Ag2SI4 (I4/m)

This crystal was modelled from Ag2TeI4 (I4/m) by replacing Te by S.

Structure relaxed by r2SCAN in our DFT code. Also run on that structure: the hybrid HSE06 (VASP). Relaxed separately: PBEsol (our DFT code).

Computing times, on virtual CPUs of a shared AMD EPYC server
Method | k-points | One run
r2SCAN (our DFT code) | 5×5×5 | 59 s on 1 CPU
PBEsol (our DFT code) | 5×5×5 | 37 s on 1 CPU
r2SCAN+D3(BJ)-ATM (our DFT code) | 5×5×5 | 26 s on 1 CPU
r2SCANh (VASP) | 3×3×3 | not given
HSE06 (VASP) | 3×3×3 | not given
One run is the wall time to compute the 7-atom cell from scratch, at fixed geometry with those k-points, plus any analysis of its bands, orbitals and charges, which differs between methods.

Spin-orbit coupling is left out of the properties listed below, though the crystal holds I. The formation energy's elemental references include the I2 molecule and the S8 molecule.

Property | r2SCAN | HSE06 | PBEsol
Band gap (eV) | 1.60 | 2.28 | 1.32
Formation energy (eV/atom) | −0.192 | n/a | −0.201
Volume per atom (Å³) | 34.81 | n/a | 32.40
Mean static permittivity | 18.4 | n/a | 15.3

In r2SCAN the conduction edge is mainly S p and I p. The machine-learned potential MACE-MPA-0 disagrees on the volume per atom, giving 38.53 Å³. Local-orbital optB88-vdW in the program CP2K disagrees on the formation energy, giving −0.338 eV/atom.

At 0 K, r2SCAN finds no imaginary vibration at the zone centre.

The crystal is tetragonal (I4/m). Its primitive cell in JSON:
{"lattice_angstrom": [[-3.9289, -3.9458, -3.9289], [3.9289, -3.9458, 3.9289], [-3.9289, 3.9458, 3.9289]], "species": ["Ag", "Ag", "S", "I", "I", "I", "I"], "fractional": [[0.75, 0.25, 0.5], [0.25, 0.75, 0.5], [0.0, 0.0, 0.0], [0.3008, 0.1753, 0.4761], [0.6992, 0.8247, 0.5239], [0.1753, 0.6992, 0.8745], [0.8247, 0.3008, 0.1255]]}